Relaxed structures: W3Te5S

In W3Te5S, every S atom was replaced by O or Se. Each began in the structure of W3Te5S, and the atoms and the lattice relaxed within its symmetry.

W3Te5S (Cm), relaxed in optB88-vdW (CP2K):
{"group": "Cm", "cell": {"a": 6.145, "b": 10.636, "c": 7.425, "beta": 105.15}, "sites": [["S", "2a", 0.2348, 0.5, 0.2148], ["Te", "2a", 0.0844, 0.5, 0.7346], ["Te", "4b", 0.0899, 0.1662, 0.759], ["Te", "4b", 0.2492, 0.1667, 0.262], ["W", "2a", 0.3554, 0, 0.0088], ["W", "4b", 0.3266, 0.3425, 0.0089]]}

W3Te5O (Cm), relaxed in rVV10 (our DFT code):
{"group": "Cm", "cell": {"a": 6.0, "b": 10.376, "c": 7.44, "beta": 103.63}, "sites": [["O", "2a", 0.2128, 0.5, 0.1579], ["Te", "2a", 0.089, 0.5, 0.7254], ["Te", "4b", 0.0984, 0.1664, 0.7691], ["Te", "4b", 0.2467, 0.1669, 0.2742], ["W", "2a", 0.3693, 0, 0.0157], ["W", "4b", 0.3224, 0.3487, 0.0163]]}

W3Te5Se (Cm), relaxed in rVV10 (our DFT code):
{"group": "Cm", "cell": {"a": 6.168, "b": 10.678, "c": 7.374, "beta": 105.9}, "sites": [["Se", "2a", 0.2454, 0.5, 0.2389], ["Te", "2a", 0.0811, 0.5, 0.7352], ["Te", "4b", 0.0844, 0.1662, 0.7505], ["Te", "4b", 0.2525, 0.1667, 0.2627], ["W", "2a", 0.3477, 0, 0.0059], ["W", "4b", 0.3291, 0.3391, 0.0059]]}

W3Te5Se (Cm), relaxed in optB88-vdW (CP2K):
{"group": "Cm", "cell": {"a": 6.194, "b": 10.725, "c": 7.445, "beta": 105.81}, "sites": [["Se", "2a", 0.423, 0.5, 0.7659], ["Te", "2a", 0.0842, 0, 0.2602], ["Te", "4b", 0.0807, 0.3338, 0.2451], ["Te", "4b", 0.4156, 0.1667, 0.7416], ["W", "2a", 0.3188, 0, 0.994], ["W", "4b", 0.3376, 0.3393, 0.9941]]}

W3Te5Se (Cm), held on the lattice of W3Te5S, relaxed in r2SCAN+rVV10 (our DFT code):
{"group": "Cm", "cell": {"a": 6.024, "b": 10.428, "c": 7.368, "beta": 105.16}, "sites": [["Se", "2a", 0.2421, 0.5, 0.2345], ["Te", "2a", 0.0843, 0.5, 0.7398], ["Te", "4b", 0.0874, 0.1663, 0.7538], ["Te", "4b", 0.2496, 0.1667, 0.2594], ["W", "2a", 0.3465, 0, 0.0059], ["W", "4b", 0.3297, 0.3386, 0.0059]]}

W3Te5Se (Cm), held on the lattice of W3Te5S, relaxed in rVV10 (our DFT code):
{"group": "Cm", "cell": {"a": 6.123, "b": 10.597, "c": 7.363, "beta": 105.38}, "sites": [["Se", "2a", 0.423, 0.5, 0.7604], ["Te", "2a", 0.0836, 0, 0.2655], ["Te", "4b", 0.0807, 0.3338, 0.2507], ["Te", "4b", 0.4159, 0.1667, 0.736], ["W", "2a", 0.3195, 0, 0.9941], ["W", "4b", 0.3373, 0.3388, 0.9941]]}
